Relaxed structures from a DFT study of InAs (F-43m) with Si on 1.56% of the As sites (2.8×10²⁰ cm⁻³); periodic array of neutral dopants, at the undoped r2SCAN+rVV10 lattice

They can include metastable forms, forms that only their symmetry keeps from distorting, and reference structures, such as a clean host or a free molecule. Many lattices were held, and may come from another functional.

A doped cell (63 As, 64 In and 1 Si atoms), relaxed in r2SCAN on the undoped crystal's lattice:
128
Lattice="0 12.1647 12.1647 12.1647 0 12.1647 12.1647 12.1647 0" pbc="T T T"
In 6.082 6.082 0
In 9.124 9.124 0
As 1.521 1.521 1.513
As 4.56 4.56 1.519
As 7.603 7.603 1.521
As 10.645 10.645 1.519
In 3.039 0.002 3.037
In 0.002 3.039 3.037
In 6.083 3.042 3.04
In 3.042 6.083 3.04
In 9.124 6.082 3.042
In 6.082 9.124 3.042
In 12.163 9.122 3.04
In 9.122 12.163 3.04
As 4.563 1.52 4.561
As 1.52 4.563 4.561
As 7.604 4.56 4.563
As 4.56 7.604 4.563
As 10.645 7.602 4.563
As 7.602 10.645 4.563
As 13.686 10.643 4.561
As 10.643 13.686 4.561
In 6.087 0.002 6.085
In 3.042 3.042 6.081
In 0.002 6.087 6.085
In 6.083 6.083 6.081
In 9.122 9.122 6.081
In 15.203 9.119 6.085
In 12.163 12.163 6.081
In 9.119 15.203 6.085
As 7.611 1.521 7.603
As 4.563 4.563 7.604
As 10.647 4.559 7.618
As 1.521 7.611 7.603
As 7.603 7.603 7.604
As 13.685 7.595 7.603
As 4.559 10.647 7.618
As 10.643 10.643 7.604
As 16.727 10.643 7.602
As 7.595 13.685 7.603
As 13.685 13.685 7.603
As 10.643 16.727 7.602
In 6.087 3.039 9.121
In 3.039 6.087 9.121
In 9.125 6.081 9.12
In 6.081 9.125 9.12
In 12.167 9.119 9.121
In 18.248 9.122 9.125
In 9.119 12.167 9.121
In 15.207 12.163 9.125
In 12.163 15.207 9.125
In 9.122 18.248 9.125
As 10.647 1.536 10.641
As 7.604 4.562 10.645
As 13.67 4.559 10.641
As 4.562 7.604 10.645
As 10.644 7.602 10.645
As 16.725 7.602 10.643
As 1.536 10.647 10.641
As 7.602 10.644 10.645
As 13.684 10.643 10.645
As 19.769 10.645 10.643
As 4.559 13.67 10.641
As 10.643 13.684 10.645
As 16.727 13.686 10.645
As 7.602 16.725 10.643
As 13.686 16.727 10.645
As 10.645 19.769 10.643
In 9.125 3.037 12.163
In 6.081 6.081 12.164
In 12.169 6.081 12.163
In 3.037 9.125 12.163
In 9.125 9.125 12.164
In 15.207 9.122 12.166
In 6.081 12.169 12.163
In 12.167 12.167 12.169
In 18.248 12.163 12.166
In 9.122 15.207 12.166
In 15.203 15.203 12.169
In 12.163 18.248 12.166
As 10.644 4.562 13.684
As 7.603 7.603 13.685
As 13.684 7.603 13.685
As 4.562 10.644 13.684
As 10.644 10.644 13.686
As 16.725 10.645 13.686
As 7.603 13.684 13.685
As 13.685 13.685 13.693
As 19.768 13.686 13.685
As 10.645 16.725 13.686
As 16.727 16.727 13.686
As 13.686 19.768 13.685
In 9.125 6.081 15.207
In 6.081 9.125 15.207
In 12.169 9.125 15.207
In 9.125 12.169 15.207
In 15.208 12.163 15.222
In 12.163 15.208 15.222
In 18.245 15.202 15.207
In 15.202 18.245 15.207
As 10.644 7.604 16.726
As 7.604 10.644 16.726
As 13.67 10.647 16.729
As 10.647 13.67 16.729
As 16.723 13.7 16.729
As 13.7 16.723 16.729
As 19.766 16.727 16.726
As 16.727 19.766 16.726
In 15.208 9.139 18.245
In 18.231 12.163 18.245
In 9.139 15.208 18.245
In 12.163 18.231 18.245
In 9.125 9.125 18.251
In 12.212 12.212 18.294
In 15.159 15.159 18.294
In 18.245 18.245 18.251
As 10.647 10.647 19.753
Si 13.685 13.685 19.768
As 16.723 16.723 19.753
As 19.768 19.768 19.767
In 15.159 12.212 21.241
In 12.212 15.159 21.241
In 12.163 9.139 21.29
In 9.139 12.163 21.29
In 18.231 15.208 21.29
In 15.208 18.231 21.29
In 12.163 12.163 24.314
In 15.208 15.208 24.314
